Relaxed structures from a DFT study of interstitial H in CdS (F-43m)

They can include metastable forms and reference structures, such as a clean host or a free molecule. Learned potentials proposed many of the starting structures, and made any amorphous part.

A periodic cell (Cd64HS64, charge +1), relaxed in r2SCAN:
129
Lattice="-11.755 0 11.755 0 11.755 11.755 -11.755 11.755 0" pbc="T T T"
Cd -2.91 2.932 0.038
Cd -8.818 8.822 0.004
Cd -11.748 11.746 0.015
Cd -2.935 0.004 2.939
Cd -5.866 2.933 2.949
Cd -8.809 5.891 2.932
Cd -11.749 8.831 2.928
Cd -5.881 8.822 2.943
Cd -8.816 11.756 2.941
Cd -2.949 5.89 2.956
Cd -11.747 14.688 2.952
S -4.41 4.408 4.413
S -7.346 7.348 4.41
S -10.285 10.285 4.409
S -13.228 13.225 4.41
Cd -11.627 5.979 5.75
Cd -5.866 0.013 5.867
Cd -8.791 2.937 5.874
Cd -2.937 2.944 5.881
Cd -5.878 5.882 5.88
Cd -0.004 5.878 5.881
Cd -8.806 8.83 5.873
Cd -2.943 8.818 5.881
Cd -14.664 8.858 5.862
Cd -5.889 11.748 5.874
Cd -11.747 11.769 5.869
Cd -8.829 14.689 5.87
S -7.345 4.407 7.348
S -4.408 7.345 7.348
S -13.226 10.309 7.348
S -16.165 13.228 7.348
S -13.226 16.164 7.348
S -10.277 7.353 7.357
S -7.345 10.284 7.351
S -10.287 13.225 7.35
Cd -5.878 2.941 8.82
Cd -8.801 5.876 8.815
Cd -2.94 5.879 8.817
Cd -5.874 8.815 8.817
Cd -0.003 8.819 8.82
Cd -11.747 8.853 8.789
Cd -2.936 11.743 8.816
Cd -20.566 11.752 8.829
Cd -14.704 11.773 8.825
Cd -8.819 11.757 8.813
Cd -11.759 14.699 8.814
Cd -5.916 14.689 8.791
Cd -8.832 17.647 8.826
Cd -11.629 2.817 8.92
Cd -15.154 6.338 9.269
S -10.274 4.416 10.299
S -7.345 7.344 10.285
S -13.19 7.381 10.324
S -16.164 10.278 10.288
S -10.283 10.283 10.284
S -4.406 10.283 10.285
S -19.101 13.223 10.289
S -13.225 13.228 10.287
S -7.348 13.219 10.285
S -16.163 16.161 10.285
S -10.29 16.164 10.287
S -13.224 19.101 10.285
Cd -11.748 11.767 11.743
Cd -8.828 14.688 11.744
Cd -11.746 5.85 11.793
Cd -5.875 5.878 11.751
Cd -8.812 8.816 11.752
Cd -2.938 8.815 11.751
Cd -14.685 8.877 11.815
Cd -17.636 11.758 11.759
Cd -5.876 11.753 11.753
Cd -20.559 14.687 11.771
Cd -14.698 14.697 11.753
Cd -11.757 17.638 11.754
Cd -5.935 17.628 11.815
S -16.165 7.349 13.22
S -10.283 7.346 13.223
S -19.102 10.285 13.227
S -13.197 10.308 13.248
S -7.345 10.283 13.22
S -22.04 13.223 13.228
S -16.165 13.223 13.224
S -10.281 13.218 13.221
S -4.406 13.22 13.224
S -7.368 16.135 13.246
S -19.1 16.165 13.225
S -13.225 16.162 13.22
S -16.162 19.1 13.22
S -10.285 19.104 13.224
S -13.227 22.039 13.224
S -13.226 4.41 13.252
Cd -8.819 5.876 14.693
Cd -11.748 8.807 14.704
Cd -5.876 8.818 14.686
Cd -14.705 11.752 14.69
Cd -8.813 11.753 14.689
Cd -17.645 14.688 14.683
Cd -11.754 14.692 14.667
Cd -14.691 17.633 14.675
S -13.198 13.201 16.139
S -10.257 16.133 16.134
S -13.226 7.348 16.169
S -16.165 10.285 16.165
S -10.282 10.284 16.156
S -19.102 13.224 16.165
S -7.344 13.218 16.155
S -22.042 16.167 16.165
S -16.171 16.173 16.151
S -19.104 19.103 16.155
S -13.232 19.107 16.153
S -16.162 22.041 16.156
Cd -14.796 14.577 17.511
Cd -8.829 8.809 17.622
Cd -11.754 11.733 17.629
Cd -17.671 17.609 17.619
S -12.989 15.93 18.871
S -13.225 10.284 19.103
S -16.171 13.218 19.114
S -10.26 13.197 19.074
S -19.127 16.166 19.103
S -22.046 19.105 19.103
S -16.201 19.145 19.063
S -19.126 22.065 19.071
H -13.747 16.721 19.655
Cd -17.694 20.636 20.562
S -19.094 19.105 22.044
S -22.041 22.04 22.044
S -13.231 13.215 22.052
S -16.198 16.129 22.08

A periodic cell (Cd64HS64, charge -1), relaxed in r2SCAN:
129
Lattice="-11.755 0 11.755 0 11.755 11.755 -11.755 11.755 0" pbc="T T T"
Cd -0.009 0.014 0.007
Cd -5.862 5.869 0.049
Cd -8.848 8.852 0.056
Cd -2.944 0.014 2.943
Cd -11.767 8.825 2.947
S -4.408 4.406 4.408
S -7.35 7.349 4.411
S -10.291 10.295 4.413
S -13.223 13.232 4.409
Cd -5.855 0.075 5.856
Cd -5.879 5.878 5.879
Cd -0.05 5.869 5.863
Cd -14.671 8.841 5.866
Cd -8.82 8.824 5.878
Cd -11.758 11.77 5.889
Cd -14.69 14.7 5.887
Cd -8.824 14.691 5.875
S -10.288 7.348 7.348
S -7.348 10.291 7.348
S -7.349 4.405 7.35
S -4.411 7.349 7.351
S -13.218 10.301 7.355
S -16.136 13.244 7.368
S -10.292 13.231 7.355
S -13.236 16.151 7.365
Cd -14.677 5.88 8.825
Cd -8.819 5.879 8.819
Cd -11.761 8.822 8.818
Cd -5.879 8.824 8.82
Cd -0.058 8.852 8.848
Cd -8.82 11.768 8.819
Cd -17.634 14.691 8.825
Cd -5.876 14.692 8.822
Cd -14.693 17.638 8.825
Cd -8.855 0.078 8.854
Cd -14.745 11.704 8.858
Cd -11.733 14.724 8.85
S -16.262 10.166 10.178
S -10.214 16.224 10.217
S -10.292 4.409 10.291
S -7.348 7.348 10.288
S -13.222 7.355 10.296
S -10.286 10.289 10.286
S -4.413 10.296 10.291
S -19.093 13.245 10.323
S -13.23 13.208 10.275
S -7.355 13.232 10.291
S -16.162 16.163 10.296
S -13.244 19.099 10.316
Cd -14.737 8.854 11.713
Cd -17.597 11.689 11.692
Cd -8.85 14.723 11.734
Cd -11.716 17.612 11.716
Cd -14.702 2.953 11.754
Cd -8.817 2.951 11.769
Cd -11.761 5.888 11.758
Cd -8.819 8.822 11.761
Cd -2.948 8.826 11.766
Cd -11.763 11.759 11.765
Cd -5.89 11.77 11.757
Cd -14.688 14.683 11.755
Cd -17.632 17.636 11.763
S -13.227 4.409 13.226
S -16.147 7.362 13.239
S -10.297 7.355 13.22
S -19.096 10.312 13.244
S -13.219 10.264 13.224
S -7.355 10.301 13.218
S -22.048 13.233 13.233
S -16.165 13.192 13.199
S -10.271 13.206 13.233
S -4.409 13.232 13.223
S -19.094 16.156 13.227
S -13.208 16.159 13.209
S -7.364 16.152 13.236
S -16.152 19.098 13.224
S -10.314 19.1 13.244
S -13.231 22.052 13.232
Cd -11.755 2.953 14.701
Cd -14.695 5.885 14.694
Cd -8.828 5.878 14.674
Cd -17.634 8.823 14.691
Cd -5.867 8.841 14.669
Cd -11.709 8.853 14.742
Cd -8.857 11.701 14.749
Cd -20.57 11.771 14.701
Cd -14.683 11.752 14.684
Cd -17.61 14.689 14.685
Cd -11.755 14.682 14.688
Cd -5.887 14.7 14.69
Cd -14.693 17.614 14.693
Cd -8.824 17.638 14.692
S -13.239 7.362 16.147
S -7.366 13.243 16.138
S -19.066 19.078 16.061
S -16.165 10.292 16.165
S -19.097 13.231 16.159
S -13.197 13.191 16.167
S -22.047 16.171 16.167
S -16.168 16.162 16.168
S -10.294 16.164 16.163
S -13.224 19.098 16.153
S -16.164 22.058 16.164
S -10.171 10.161 16.269
Cd -14.693 8.823 17.634
Cd -11.691 11.687 17.596
Cd -17.632 11.767 17.631
Cd -14.685 14.688 17.609
Cd -8.824 14.691 17.633
Cd -11.764 17.636 17.631
Cd -17.668 17.682 17.665
Cd -20.347 20.364 17.887
S -13.245 10.313 19.096
S -16.159 13.231 19.096
S -10.323 13.245 19.092
S -19.085 16.101 19.083
S -13.228 16.158 19.093
S -22.212 19.098 19.127
S -16.064 19.08 19.066
S -19.106 22.255 19.112
H -19.173 19.222 19.167
Cd -20.437 17.808 20.438
Cd -17.879 20.371 20.355
Cd -14.703 11.772 20.569
Cd -11.771 14.706 20.57
S -13.233 13.233 22.047
S -16.167 16.171 22.046
S -22.054 22.056 22.054
S -19.124 19.101 22.211

A periodic cell (Cd27HS27, charge +1), relaxed in HSE06:
55
Lattice="-8.8163 0 8.8163 0 8.8163 8.8163 -8.8163 8.8163 0" pbc="T T T"
Cd -5.888 2.947 2.941
Cd -5.784 8.722 3.107
Cd -0.311 3.261 3.244
S -4.393 4.396 4.398
S -7.368 7.321 4.437
S -10.295 10.251 4.42
Cd -2.953 2.937 5.891
Cd -11.758 5.889 5.878
Cd -5.856 5.873 5.869
Cd -8.803 8.817 5.918
Cd -2.933 8.788 5.868
Cd -5.869 11.741 5.92
S -7.372 4.431 7.324
S -4.406 7.335 7.347
S -10.276 13.213 7.334
S -10.302 7.356 7.353
S -13.23 10.29 7.352
S -7.348 10.282 7.365
Cd -5.787 3.113 8.722
Cd -0.173 8.72 8.719
Cd -8.806 5.928 8.804
Cd -2.933 5.871 8.798
Cd -11.746 8.841 8.827
Cd -5.875 8.812 8.812
Cd -2.985 11.739 8.801
Cd -8.821 11.764 8.825
Cd -5.892 14.685 8.828
H -15.174 9.284 9.291
S -15.942 10.049 10.063
S -10.304 4.416 10.239
S -13.231 7.349 10.281
S -7.351 7.356 10.289
S -10.284 10.289 10.293
S -4.424 10.283 10.287
S -13.206 13.247 10.312
S -7.353 13.22 10.293
S -10.315 16.138 10.309
Cd -11.774 5.898 11.74
Cd -5.87 5.928 11.744
Cd -2.981 8.817 11.742
Cd -8.824 8.828 11.759
Cd -11.74 11.761 11.758
Cd -8.819 14.682 11.756
S -10.276 7.321 13.215
S -7.355 10.289 13.222
S -16.121 13.231 13.242
S -10.293 13.229 13.23
S -13.232 16.171 13.242
S -13.202 10.297 13.253
Cd -5.893 8.84 14.682
Cd -8.822 11.762 14.673
Cd -17.621 14.713 14.711
S -10.315 10.297 16.137
S -13.232 13.236 16.168
S -16.161 16.165 16.169

A periodic cell (Cd27HS27, net moment 1 μB), relaxed in HSE06:
55
Lattice="-8.8163 0 8.8163 0 8.8163 8.8163 -8.8163 8.8163 0" pbc="T T T"
Cd -2.907 2.928 0.035
Cd -5.851 5.855 0.034
Cd -8.801 8.796 0.042
Cd -5.833 2.949 2.948
Cd -8.791 5.855 2.967
Cd -2.912 5.86 2.971
Cd -11.716 8.796 2.958
Cd -5.853 8.792 2.974
Cd -8.787 11.735 2.972
S -4.374 4.382 4.443
S -7.32 7.31 4.439
S -10.254 10.25 4.435
Cd -8.811 2.948 5.926
Cd -11.725 5.854 5.909
Cd -5.848 5.858 5.91
Cd -8.785 8.793 5.907
Cd -2.918 8.802 5.92
Cd -11.756 11.696 5.906
Cd -5.848 11.737 5.91
Cd -8.812 14.643 5.923
S -13.229 10.202 7.346
S -7.315 4.381 7.384
S -10.253 7.311 7.373
S -4.373 7.309 7.384
S -7.314 10.254 7.377
S -10.28 13.148 7.383
Cd -8.788 5.859 8.848
Cd -11.742 8.787 8.836
Cd -5.837 8.801 8.839
Cd -14.669 11.696 8.821
Cd -11.732 14.644 8.846
Cd -8.802 11.706 8.859
S -10.254 4.384 10.323
S -13.203 7.31 10.323
S -7.298 7.308 10.302
S -16.142 10.249 10.322
S -10.255 10.213 10.322
S -4.375 10.262 10.318
S -13.194 13.148 10.298
S -7.329 13.193 10.306
S -10.265 16.12 10.309
Cd -8.763 8.759 11.813
Cd -11.718 11.706 11.775
Cd -14.655 14.644 11.768
S -7.329 10.319 13.245
S -10.269 13.193 13.246
S -13.175 16.114 13.229
S -10.274 7.307 13.277
H -7.293 7.663 13.273
S -13.199 10.252 13.262
S -16.136 13.193 13.259
Cd -14.724 17.555 14.669
S -10.258 10.261 16.2
S -13.195 13.198 16.198
S -16.164 16.112 16.216

A periodic cell (Cd27HS27, charge -1), relaxed in HSE06:
55
Lattice="-8.8163 0 8.8163 0 8.8163 8.8163 -8.8163 8.8163 0" pbc="T T T"
Cd -2.899 2.935 0.042
Cd -5.838 5.855 0.051
Cd -8.805 8.814 0.067
Cd -5.824 2.982 2.948
Cd -8.795 5.849 2.963
Cd -2.928 5.868 2.966
Cd -11.69 8.813 2.954
Cd -5.851 8.795 2.969
Cd -8.787 11.73 2.972
S -7.32 7.31 4.439
S -10.252 10.267 4.447
S -4.36 4.389 4.453
Cd -8.81 2.981 5.932
Cd -11.706 5.856 5.919
Cd -5.844 5.856 5.914
Cd -8.789 8.796 5.91
Cd -2.938 8.822 5.93
Cd -5.844 11.735 5.913
Cd -11.778 11.683 5.957
S -13.294 10.141 7.283
S -7.304 4.387 7.397
S -10.262 7.332 7.384
S -4.367 7.31 7.388
S -7.322 10.269 7.376
S -10.255 13.172 7.358
Cd -8.793 5.865 8.831
Cd -5.824 8.823 8.818
Cd -11.747 8.865 8.831
Cd -14.616 11.686 8.802
Cd -11.732 14.617 8.849
Cd -8.842 11.7 8.876
S -7.28 7.312 10.205
S -10.251 4.393 10.326
S -13.194 7.331 10.315
S -16.13 10.266 10.323
S -4.366 10.275 10.317
S -13.224 13.177 10.328
S -7.334 13.197 10.297
S -10.266 16.119 10.307
S -10.195 10.156 10.384
Cd -11.705 11.701 11.733
Cd -5.921 5.939 11.851
Cd -8.592 8.628 11.982
H -7.333 7.426 13.229
S -7.325 10.46 13.248
S -10.277 13.196 13.24
S -13.069 16.109 13.21
S -10.365 7.307 13.296
S -13.201 10.266 13.253
S -16.136 13.144 13.261
Cd -6.124 8.545 14.454
Cd -17.553 14.743 14.668
S -10.258 10.274 16.207
S -13.188 13.198 16.203
S -16.185 16.104 16.321

A periodic cell (Cd27HS27, charge +1), relaxed in DD-RSH-CAM:
55
Lattice="-8.8163 0 8.8163 0 8.8163 8.8163 -8.8163 8.8163 0" pbc="T T T"
Cd -5.887 2.947 2.942
Cd -5.787 8.725 3.104
Cd -0.303 3.252 3.237
S -4.392 4.397 4.398
S -7.369 7.323 4.436
S -10.295 10.25 4.419
Cd -11.758 5.888 5.878
Cd -5.858 5.872 5.869
Cd -8.803 8.816 5.918
Cd -2.933 8.789 5.868
Cd -11.77 11.75 5.892
Cd -5.869 11.741 5.92
S -7.373 4.431 7.325
S -4.405 7.335 7.346
S -10.276 13.214 7.332
S -10.303 7.356 7.353
S -13.233 10.289 7.355
S -7.348 10.283 7.364
Cd -5.789 3.11 8.725
Cd -0.17 8.723 8.722
Cd -8.806 5.928 8.804
Cd -2.933 5.87 8.799
Cd -11.745 8.839 8.827
Cd -5.875 8.812 8.812
Cd -2.985 11.74 8.801
Cd -8.821 11.764 8.825
Cd -5.892 14.684 8.827
H -15.171 9.282 9.287
S -15.946 10.054 10.067
S -10.303 4.417 10.238
S -13.234 7.352 10.279
S -7.352 7.357 10.289
S -10.284 10.289 10.293
S -4.424 10.283 10.287
S -13.207 13.247 10.313
S -7.353 13.22 10.293
S -10.314 16.14 10.309
Cd -11.775 5.898 11.736
Cd -5.87 5.928 11.745
Cd -2.981 8.816 11.743
Cd -8.823 8.828 11.759
Cd -11.739 11.761 11.758
Cd -8.819 14.682 11.756
S -10.277 7.321 13.215
S -7.355 10.289 13.222
S -16.12 13.231 13.241
S -10.294 13.23 13.23
S -13.232 16.172 13.243
S -13.203 10.299 13.253
Cd -5.892 8.839 14.682
Cd -8.822 11.762 14.673
Cd -17.618 14.713 14.711
S -10.314 10.299 16.138
S -13.231 13.238 16.168
S -16.16 16.168 16.172

A periodic cell (Cd27HS27, net moment 1 μB), relaxed in DD-RSH-CAM:
55
Lattice="-8.8163 0 8.8163 0 8.8163 8.8163 -8.8163 8.8163 0" pbc="T T T"
Cd -2.909 2.925 0.034
Cd -5.854 5.851 0.035
Cd -8.801 8.793 0.038
Cd -5.841 2.934 2.955
Cd -8.792 5.853 2.967
Cd -2.916 5.854 2.971
Cd -11.721 8.793 2.959
Cd -5.853 8.791 2.972
Cd -8.789 11.731 2.97
S -4.379 4.375 4.444
S -7.321 7.31 4.439
S -10.257 10.249 4.436
Cd -8.804 2.934 5.918
Cd -11.724 5.851 5.906
Cd -5.849 5.855 5.91
Cd -8.787 8.792 5.907
Cd -2.918 8.797 5.919
Cd -11.743 11.708 5.906
Cd -5.848 11.733 5.911
Cd -8.799 14.658 5.913
S -7.314 4.375 7.38
S -10.256 7.312 7.375
S -4.376 7.308 7.383
S -13.215 10.223 7.361
S -7.316 10.251 7.378
S -10.262 13.171 7.372
Cd -8.788 5.854 8.843
Cd -11.736 8.783 8.84
Cd -5.84 8.798 8.841
Cd -14.67 11.709 8.834
Cd -11.732 14.646 8.845
Cd -8.798 11.712 8.851
S -10.255 4.383 10.32
S -13.202 7.312 10.319
S -7.309 7.312 10.299
S -16.14 10.249 10.319
S -10.255 10.226 10.321
S -4.376 10.26 10.316
S -13.205 13.171 10.315
S -7.331 13.188 10.31
S -10.266 16.118 10.31
Cd -8.781 8.776 11.795
Cd -11.725 11.713 11.778
Cd -14.664 14.659 11.779
S -10.266 13.188 13.245
S -13.178 16.123 13.243
S -10.276 7.312 13.266
H -7.314 7.585 13.253
S -13.199 10.251 13.26
S -7.324 10.294 13.252
S -16.135 13.185 13.257
Cd -14.69 17.584 14.702
S -10.26 10.26 16.199
S -13.195 13.197 16.196
S -16.149 16.123 16.213

A periodic cell (Cd27HS27, charge -1), relaxed in DD-RSH-CAM:
55
Lattice="-8.8163 0 8.8163 0 8.8163 8.8163 -8.8163 8.8163 0" pbc="T T T"
Cd -2.899 2.934 0.042
Cd -5.838 5.855 0.051
Cd -8.805 8.814 0.067
Cd -5.824 2.981 2.948
Cd -8.795 5.849 2.963
Cd -2.928 5.868 2.965
Cd -11.69 8.813 2.954
Cd -5.851 8.795 2.97
Cd -8.787 11.729 2.971
S -7.32 7.311 4.439
S -10.252 10.267 4.447
S -4.36 4.389 4.453
Cd -8.811 2.98 5.933
Cd -11.706 5.855 5.92
Cd -5.843 5.855 5.914
Cd -8.788 8.795 5.91
Cd -2.938 8.822 5.93
Cd -5.844 11.735 5.914
Cd -11.777 11.683 5.956
S -13.294 10.141 7.283
S -7.304 4.388 7.397
S -10.262 7.333 7.384
S -4.367 7.311 7.388
S -7.322 10.27 7.376
S -10.252 13.175 7.354
Cd -8.794 5.864 8.831
Cd -5.824 8.823 8.818
Cd -11.747 8.862 8.831
Cd -14.617 11.686 8.802
Cd -11.732 14.616 8.85
Cd -8.842 11.699 8.876
S -7.282 7.314 10.202
S -10.251 4.393 10.326
S -13.194 7.331 10.315
S -16.129 10.266 10.323
S -4.366 10.275 10.317
S -13.228 13.18 10.332
S -7.334 13.197 10.297
S -10.267 16.119 10.307
S -10.194 10.154 10.385
Cd -11.705 11.701 11.734
Cd -5.924 5.943 11.855
Cd -8.592 8.629 11.982
H -7.337 7.404 13.224
S -7.325 10.46 13.248
S -10.277 13.197 13.24
S -13.068 16.111 13.212
S -10.368 7.309 13.295
S -13.201 10.267 13.252
S -16.136 13.141 13.261
Cd -6.12 8.55 14.458
Cd -8.733 5.931 14.664
S -10.258 10.274 16.207
S -13.188 13.198 16.203
S -16.183 16.106 16.322
